Relaxed structures: SnGe5S2Se4

In SnGe5S2Se4, every Ge atom was replaced by Zn, Cd or Pb. Each began in the structure of SnGe5S2Se4, and the atoms and the lattice relaxed within its symmetry.

SnGe5S2Se4 (C2/m), unstable to distortion according to a learned potential, relaxed in PBEsol (VASP):
{"group": "C2/m", "cell": {"a": 17.192, "b": 3.914, "c": 7.984, "beta": 103.26}, "sites": [["Ge", "2d", 0, 0.5, 0.5], ["Ge", "4i", 0.1654, 0, 0.8034], ["Ge", "4i", 0.1723, 0, 0.3285], ["S", "4i", 0.1641, 0.5, 0.5932], ["Se", "4i", 0.0058, 0, 0.2662], ["Se", "4i", 0.1737, 0.5, 0.097], ["Sn", "2b", 0, 0.5, 0]]}

SnZn5S2Se4 (C2/m), unstable to distortion according to a learned potential, relaxed in PBEsol (VASP):
{"group": "C2/m", "cell": {"a": 15.8, "b": 3.84, "c": 8.059, "beta": 103.03}, "sites": [["S", "4i", 0.1642, 0.5, 0.5524], ["Se", "4i", 0.0062, 0, 0.7295], ["Se", "4i", 0.1839, 0.5, 0.1119], ["Sn", "2b", 0, 0.5, 0], ["Zn", "2d", 0, 0.5, 0.5], ["Zn", "4i", 0.1626, 0, 0.732], ["Zn", "4i", 0.178, 0, 0.3073]]}

SnCd5S2Se4 (C2/m), relaxed in PBEsol (VASP):
{"group": "C2/m", "cell": {"a": 17.278, "b": 3.974, "c": 7.934, "beta": 103.17}, "sites": [["Cd", "2d", 0, 0.5, 0.5], ["Cd", "4i", 0.1667, 0, 0.822], ["Cd", "4i", 0.1729, 0, 0.3457], ["S", "4i", 0.1664, 0.5, 0.5786], ["Se", "4i", 0.0008, 0, 0.7392], ["Se", "4i", 0.1702, 0.5, 0.0882], ["Sn", "2b", 0, 0.5, 0]]}

SnPb5S2Se4 (C2/m), relaxed in PBEsol (VASP):
{"group": "C2/m", "cell": {"a": 18.532, "b": 4.247, "c": 8.5, "beta": 103.3}, "sites": [["Pb", "2d", 0, 0.5, 0.5], ["Pb", "4i", 0.1674, 0, 0.8259], ["Pb", "4i", 0.1692, 0, 0.3418], ["S", "4i", 0.1654, 0.5, 0.5823], ["Se", "4i", 0.0014, 0, 0.245], ["Se", "4i", 0.1648, 0.5, 0.0821], ["Sn", "2b", 0, 0.5, 0]]}

SnCd5S2Se4 (C2/m), held on the lattice of SnGe5S2Se4, relaxed in r2SCAN (VASP):
{"group": "C2/m", "cell": {"a": 17.619, "b": 3.9, "c": 8.367, "beta": 104.47}, "sites": [["Cd", "2d", 0, 0.5, 0.5], ["Cd", "4i", 0.1671, 0, 0.8203], ["Cd", "4i", 0.1731, 0, 0.3463], ["S", "4i", 0.1667, 0.5, 0.5751], ["Se", "4i", 0.0036, 0, 0.7391], ["Se", "4i", 0.1716, 0.5, 0.0926], ["Sn", "2b", 0, 0.5, 0]]}

SnCd5S2Se4 (C2/m), held on the lattice of SnGe5S2Se4, relaxed in PBEsol (VASP):
{"group": "C2/m", "cell": {"a": 17.185, "b": 3.913, "c": 7.97, "beta": 103.25}, "sites": [["Cd", "2d", 0, 0.5, 0.5], ["Cd", "4i", 0.1665, 0, 0.8219], ["Cd", "4i", 0.1727, 0, 0.3455], ["S", "4i", 0.1662, 0.5, 0.5786], ["Se", "4i", 0.0005, 0, 0.7395], ["Se", "4i", 0.1701, 0.5, 0.0878], ["Sn", "2b", 0, 0.5, 0]]}
